Relaxed structures: Mg5Y

In Mg5Y, every Mg atom was replaced by Al or Ag. Each began in the structure of Mg5Y, and the atoms and the lattice relaxed within its symmetry.

Mg5Y (P4/mmm), relaxed in r2SCAN (our DFT code):
{"group": "P4/mmm", "cell": {"a": 3.546, "c": 11.512}, "sites": [["Mg", "1d", 0.5, 0.5, 0.5], ["Mg", "2g", 0, 0, 0.3431], ["Mg", "2h", 0.5, 0.5, 0.1908], ["Y", "1a", 0, 0, 0]]}

Mg5Y (P4/mmm), relaxed in PBEsol (our DFT code):
{"group": "P4/mmm", "cell": {"a": 3.52, "c": 11.505}, "sites": [["Mg", "1d", 0.5, 0.5, 0.5], ["Mg", "2g", 0, 0, 0.3417], ["Mg", "2h", 0.5, 0.5, 0.1869], ["Y", "1a", 0, 0, 0]]}

Mg5Y (P4/mmm), relaxed in BEEF-vdW (VASP):
{"group": "P4/mmm", "cell": {"a": 3.547, "c": 11.56}, "sites": [["Mg", "1d", 0.5, 0.5, 0.5], ["Mg", "2g", 0, 0, 0.3425], ["Mg", "2h", 0.5, 0.5, 0.1885], ["Y", "1a", 0, 0, 0]]}

Mg5Y (P4/mmm), relaxed in r2SCAN+SOC (our DFT code):
{"group": "P4/mmm", "cell": {"a": 3.547, "c": 11.51}, "sites": [["Mg", "1d", 0.5, 0.5, 0.5], ["Mg", "2g", 0, 0, 0.3431], ["Mg", "2h", 0.5, 0.5, 0.1907], ["Y", "1a", 0, 0, 0]]}

Mg5Y (P4/mmm), relaxed in HSE06 (our DFT code):
{"group": "P4/mmm", "cell": {"a": 3.505, "c": 11.904}, "sites": [["Mg", "1d", 0.5, 0.5, 0.5], ["Mg", "2g", 0, 0, 0.3424], ["Mg", "2h", 0.5, 0.5, 0.1879], ["Y", "1a", 0, 0, 0]]}

Al5Y (P4/mmm), relaxed in PBEsol (our DFT code):
{"group": "P4/mmm", "cell": {"a": 3.504, "c": 9.176}, "sites": [["Al", "1d", 0.5, 0.5, 0.5], ["Al", "2g", 0, 0, 0.3491], ["Al", "2h", 0.5, 0.5, 0.2061], ["Y", "1a", 0, 0, 0]]}

Al5Y (P4/mmm), relaxed in BEEF-vdW (VASP):
{"group": "P4/mmm", "cell": {"a": 3.521, "c": 9.24}, "sites": [["Al", "1d", 0.5, 0.5, 0.5], ["Al", "2g", 0, 0, 0.3502], ["Al", "2h", 0.5, 0.5, 0.208], ["Y", "1a", 0, 0, 0]]}

Al5Y (P4/mmm), relaxed in r2SCAN+SOC (our DFT code):
{"group": "P4/mmm", "cell": {"a": 3.498, "c": 9.261}, "sites": [["Al", "1d", 0.5, 0.5, 0.5], ["Al", "2g", 0, 0, 0.3514], ["Al", "2h", 0.5, 0.5, 0.2101], ["Y", "1a", 0, 0, 0]]}

Al5Y (P4/mmm), relaxed in HSE06 (our DFT code):
{"group": "P4/mmm", "cell": {"a": 3.542, "c": 9.182}, "sites": [["Al", "1d", 0.5, 0.5, 0.5], ["Al", "2g", 0, 0, 0.35], ["Al", "2h", 0.5, 0.5, 0.2082], ["Y", "1a", 0, 0, 0]]}

Ag5Y (P4/mmm), unstable to distortion according to a learned potential, relaxed in PBEsol (our DFT code):
{"group": "P4/mmm", "cell": {"a": 3.473, "c": 9.328}, "sites": [["Ag", "1d", 0.5, 0.5, 0.5], ["Ag", "2g", 0, 0, 0.3451], ["Ag", "2h", 0.5, 0.5, 0.1933], ["Y", "1a", 0, 0, 0]]}

Ag5Y (P4/mmm), unstable to distortion according to a learned potential, relaxed in BEEF-vdW (VASP):
{"group": "P4/mmm", "cell": {"a": 3.588, "c": 9.619}, "sites": [["Ag", "1d", 0.5, 0.5, 0.5], ["Ag", "2g", 0, 0, 0.3432], ["Ag", "2h", 0.5, 0.5, 0.1877], ["Y", "1a", 0, 0, 0]]}

Ag5Y (P4/mmm), unstable to distortion according to a learned potential, relaxed in r2SCAN+SOC (our DFT code):
{"group": "P4/mmm", "cell": {"a": 3.506, "c": 9.492}, "sites": [["Ag", "1d", 0.5, 0.5, 0.5], ["Ag", "2g", 0, 0, 0.3458], ["Ag", "2h", 0.5, 0.5, 0.1943], ["Y", "1a", 0, 0, 0]]}

Ag5Y (P4/mmm), unstable to distortion according to a learned potential, relaxed in HSE06 (our DFT code):
{"group": "P4/mmm", "cell": {"a": 3.531, "c": 9.577}, "sites": [["Ag", "1d", 0.5, 0.5, 0.5], ["Ag", "2g", 0, 0, 0.3448], ["Ag", "2h", 0.5, 0.5, 0.1928], ["Y", "1a", 0, 0, 0]]}

Ag5Y (P4/mmm), held on the lattice of Mg5Y, relaxed in r2SCAN (our DFT code):
{"group": "P4/mmm", "cell": {"a": 3.546, "c": 11.51}, "sites": [["Ag", "1d", 0.5, 0.5, 0.5], ["Ag", "2g", 0, 0, 0.3524], ["Ag", "2h", 0.5, 0.5, 0.1895], ["Y", "1a", 0, 0, 0]]}

Ag5Y (P4/mmm), held on the lattice of Mg5Y, relaxed in PBEsol (our DFT code):
{"group": "P4/mmm", "cell": {"a": 3.52, "c": 11.505}, "sites": [["Ag", "1d", 0.5, 0.5, 0.5], ["Ag", "2g", 0, 0, 0.3545], ["Ag", "2h", 0.5, 0.5, 0.1916], ["Y", "1a", 0, 0, 0]]}

Ag5Y (P4/mmm), held on the lattice of Mg5Y, relaxed in BEEF-vdW (VASP):
{"group": "P4/mmm", "cell": {"a": 3.547, "c": 11.56}, "sites": [["Ag", "1d", 0.5, 0.5, 0.5], ["Ag", "2g", 0, 0, 0.3438], ["Ag", "2h", 0.5, 0.5, 0.182], ["Y", "1a", 0, 0, 0]]}

Ag5Y (P4/mmm), held on the lattice of Mg5Y, relaxed in r2SCAN+SOC (our DFT code):
{"group": "P4/mmm", "cell": {"a": 3.547, "c": 11.51}, "sites": [["Ag", "1d", 0.5, 0.5, 0.5], ["Ag", "2g", 0, 0, 0.3527], ["Ag", "2h", 0.5, 0.5, 0.1897], ["Y", "1a", 0, 0, 0]]}

Ag5Y (P4/mmm), held on the lattice of Mg5Y, relaxed in HSE06 (our DFT code):
{"group": "P4/mmm", "cell": {"a": 3.505, "c": 11.903}, "sites": [["Ag", "1d", 0.5, 0.5, 0.5], ["Ag", "2g", 0, 0, 0.3445], ["Ag", "2h", 0.5, 0.5, 0.1831], ["Y", "1a", 0, 0, 0]]}
